Relaxed structures: TaSe2

In TaSe2, one Ta atom in 12 (site 1 of 2) was replaced by Na, Ag or W. All runs used one cell of 36 atoms, in which the atoms and the lattice relaxed.

TaSe2 (P63mc), relaxed in HSE06+D3(BJ):
{"group": "P6_3mc", "cell": {"a": 3.392, "c": 24.46}, "sites": [["Se", "2a", 0, 0, 0.0665], ["Se", "2a", 0, 0, 0.4306], ["Se", "2b", "1/3", "2/3", 0.6823], ["Se", "2b", "1/3", "2/3", 0.8183], ["Ta", "2b", "1/3", "2/3", 0.2505], ["Ta", "2b", "1/3", "2/3", 0.4983]]}

Ag substituting for Ta (site 1 of 2) in TaSe2 (P63mc), 1 in 12, relaxed in r2SCAN+D3(BJ):
{"group": "P31m", "cell": {"a": 6.005, "c": 25.562}, "sites": [["Ag", "1a", 0, 0, 0.9984], ["Se", "1a", 0, 0, 0.6858], ["Se", "1a", 0, 0, 0.8153], ["Se", "2b", "1/3", "2/3", 0.6857], ["Se", "2b", "1/3", "2/3", 0.815], ["Se", "3c", 0, 0.3336, 0.4368], ["Se", "3c", 0, 0.3336, 0.5662], ["Se", "3c", 0, 0.3564, 0.0665], ["Se", "3c", 0, 0.3621, 0.9343], ["Se", "3c", 0, 0.6666, 0.3147], ["Se", "3c", 0, 0.6668, 0.1853], ["Ta", "1a", 0, 0, 0.2499], ["Ta", "2b", "1/3", "2/3", 0.0014], ["Ta", "2b", "1/3", "2/3", 0.25], ["Ta", "3c", 0, 0.6667, 0.7504], ["Ta", "3c", 0, 0.6672, 0.5016]]}

Ag substituting for Ta (site 1 of 2) in TaSe2 (P63mc), 1 in 12, relaxed in rVV10:
{"group": "P31m", "cell": {"a": 6.094, "c": 25.716}, "sites": [["Ag", "1a", 0, 0, 0.9972], ["Se", "1a", 0, 0, 0.6848], ["Se", "1a", 0, 0, 0.8161], ["Se", "2b", "1/3", "2/3", 0.6846], ["Se", "2b", "1/3", "2/3", 0.8156], ["Se", "3c", 0, 0.3334, 0.5668], ["Se", "3c", 0, 0.3334, 0.4357], ["Se", "3c", 0, 0.3543, 0.068], ["Se", "3c", 0, 0.3646, 0.9338], ["Se", "3c", 0, 0.6666, 0.1844], ["Se", "3c", 0, 0.6667, 0.3155], ["Ta", "1a", 0, 0, 0.2497], ["Ta", "2b", "1/3", "2/3", 0.0026], ["Ta", "2b", "1/3", "2/3", 0.25], ["Ta", "3c", 0, 0.6669, 0.5015], ["Ta", "3c", 0, 0.6669, 0.7502]]}

Ag substituting for Ta (site 1 of 2) in TaSe2 (P63mc), 1 in 12, relaxed in HSE06+D3(BJ):
{"group": "P31m", "cell": {"a": 5.907, "c": 24.374}, "sites": [["Ag", "1a", 0, 0, 0.9988], ["Se", "1a", 0, 0, 0.6827], ["Se", "1a", 0, 0, 0.8188], ["Se", "2b", "1/3", "2/3", 0.6825], ["Se", "2b", "1/3", "2/3", 0.8183], ["Se", "3c", 0, 0.3342, 0.4338], ["Se", "3c", 0, 0.3343, 0.5697], ["Se", "3c", 0, 0.3548, 0.0697], ["Se", "3c", 0, 0.3607, 0.9308], ["Se", "3c", 0, 0.6665, 0.3176], ["Se", "3c", 0, 0.6668, 0.1816], ["Ta", "1a", 0, 0, 0.2494], ["Ta", "2b", "1/3", "2/3", 0.0014], ["Ta", "2b", "1/3", "2/3", 0.2497], ["Ta", "3c", 0, 0.6668, 0.7506], ["Ta", "3c", 0, 0.6687, 0.5021]]}

W substituting for Ta (site 1 of 2) in TaSe2 (P63mc), 1 in 12, relaxed in r2SCAN+D3(BJ):
{"group": "P31m", "cell": {"a": 5.952, "c": 25.645}, "sites": [["Se", "1a", 0, 0, 0.6856], ["Se", "1a", 0, 0, 0.8154], ["Se", "2b", "1/3", "2/3", 0.6856], ["Se", "2b", "1/3", "2/3", 0.8154], ["Se", "3c", 0, 0.3279, 0.9367], ["Se", "3c", 0, 0.3283, 0.0648], ["Se", "3c", 0, 0.3333, 0.4363], ["Se", "3c", 0, 0.3333, 0.566], ["Se", "3c", 0, 0.6666, 0.185], ["Se", "3c", 0, 0.6667, 0.3148], ["Ta", "1a", 0, 0, 0.2498], ["Ta", "2b", "1/3", "2/3", 0.0009], ["Ta", "2b", "1/3", "2/3", 0.2498], ["Ta", "3c", 0, 0.6666, 0.5013], ["Ta", "3c", 0, 0.6666, 0.7504], ["W", "1a", 0, 0, 0.001]]}

W substituting for Ta (site 1 of 2) in TaSe2 (P63mc), 1 in 12, relaxed in rVV10:
{"group": "P31m", "cell": {"a": 6.038, "c": 25.83}, "sites": [["Se", "1a", 0, 0, 0.6846], ["Se", "1a", 0, 0, 0.816], ["Se", "2b", "1/3", "2/3", 0.6846], ["Se", "2b", "1/3", "2/3", 0.816], ["Se", "3c", 0, 0.3282, 0.9359], ["Se", "3c", 0, 0.3286, 0.0658], ["Se", "3c", 0, 0.3333, 0.4356], ["Se", "3c", 0, 0.3333, 0.567], ["Se", "3c", 0, 0.6666, 0.1841], ["Se", "3c", 0, 0.6667, 0.3155], ["Ta", "1a", 0, 0, 0.2498], ["Ta", "2b", "1/3", "2/3", 0.001], ["Ta", "2b", "1/3", "2/3", 0.2498], ["Ta", "3c", 0, 0.6666, 0.7502], ["Ta", "3c", 0, 0.6666, 0.5015], ["W", "1a", 0, 0, 0.0011]]}

W substituting for Ta (site 1 of 2) in TaSe2 (P63mc), 1 in 12, relaxed in HSE06+D3(BJ):
{"group": "P31m", "cell": {"a": 5.854, "c": 24.463}, "sites": [["Se", "1a", 0, 0, 0.6819], ["Se", "1a", 0, 0, 0.8181], ["Se", "2b", "1/3", "2/3", 0.6819], ["Se", "2b", "1/3", "2/3", 0.8182], ["Se", "3c", 0, 0.3274, 0.9339], ["Se", "3c", 0, 0.3283, 0.0683], ["Se", "3c", 0, 0.3331, 0.5696], ["Se", "3c", 0, 0.3332, 0.4334], ["Se", "3c", 0, 0.6665, 0.1814], ["Se", "3c", 0, 0.6668, 0.3178], ["Ta", "1a", 0, 0, 0.2495], ["Ta", "2b", "1/3", "2/3", 0.0013], ["Ta", "2b", "1/3", "2/3", 0.2495], ["Ta", "3c", 0, 0.6662, 0.5018], ["Ta", "3c", 0, 0.6665, 0.75], ["W", "1a", 0, 0, 0.0015]]}
